Relaxed structures: Y2Si2O7

Films of Y2Si2O7 with (110) faces were cut to different thicknesses. Each has the bulk's composition, and bare surfaces. The in-plane lattice was held at the bulk's, and all atoms relaxed.

The (110) surface of Y2Si2O7 (C2/m), 5.4 Å film, relaxed in PBEsol (VASP):
11
Lattice="4.7401 0 0 -0.7004 5.599 0 0 0 17.1557" pbc="T T F"
O 2.515 4.411 6.505
O 0.862 2.15 6.554
Y 4.047 0.737 7.003
Si 1.772 3.245 7.359
O 2.885 2.224 8.119
O 0.969 4.02 8.578
O 4.494 0.216 9.037
Si 0.166 4.794 9.796
Y 3.332 1.703 10.152
O 1.777 0.29 10.602
O 4.164 3.628 10.651

The (110) surface of Y2Si2O7 (C2/m), 10.7 Å film, relaxed in PBEsol (VASP):
22
Lattice="4.7401 0 0 -0.7004 5.599 0 0 0 22.5274" pbc="T T F"
O 0.877 2.145 6.447
O 2.374 4.494 6.704
Y 4.08 0.768 7.036
Si 1.715 3.179 7.386
O 2.874 2.205 8.104
O 0.758 3.686 8.659
O 0.063 0.389 9.024
Si 0.253 4.806 9.752
Y 3.414 1.841 10.238
O 1.508 5.511 10.524
O 4.063 3.925 10.78
O 1.915 2.535 11.747
O 4.47 0.949 12.004
Y 2.564 4.619 12.29
Si 0.985 1.654 12.776
O 1.876 0.472 13.503
O 0.48 2.774 13.869
O 3.104 4.255 14.423
Si 4.263 3.281 15.141
Y 2.599 0.093 15.491
O 3.604 1.966 15.824
O 0.361 4.314 16.08

The (110) surface of Y2Si2O7 (C2/m), 16.1 Å film, relaxed in PBEsol (VASP):
33
Lattice="4.7401 0 0 -0.7004 5.599 0 0 0 27.899" pbc="T T F"
O 0.902 2.168 6.437
O 2.417 4.507 6.683
Y 4.113 0.784 7.028
Si 1.746 3.201 7.371
O 2.897 2.216 8.093
O 0.8 3.72 8.643
O 0.071 0.398 9.022
Si 0.26 4.81 9.748
Y 3.378 1.833 10.233
O 1.51 5.509 10.539
O 4.07 3.897 10.749
O 4.532 0.895 11.89
O 1.933 2.552 11.866
Y 2.623 4.637 12.302
Si 0.993 1.557 12.772
O 1.925 0.41 13.485
O 0.269 2.44 13.95
O 3.353 4.47 14.414
Si 4.285 3.324 15.127
Y 2.655 0.244 15.597
O 3.345 2.328 16.033
O 0.746 3.985 16.009
O 1.208 0.984 17.15
O 3.067 4.97 17.36
Y 1.9 3.048 17.666
Si 0.278 0.07 18.151
O 0.467 4.482 18.877
O 4.478 1.16 19.256
O 2.381 2.664 19.806
Si 3.532 1.68 20.528
Y 1.165 4.096 20.871
O 2.861 0.373 21.216
O 4.376 2.712 21.462
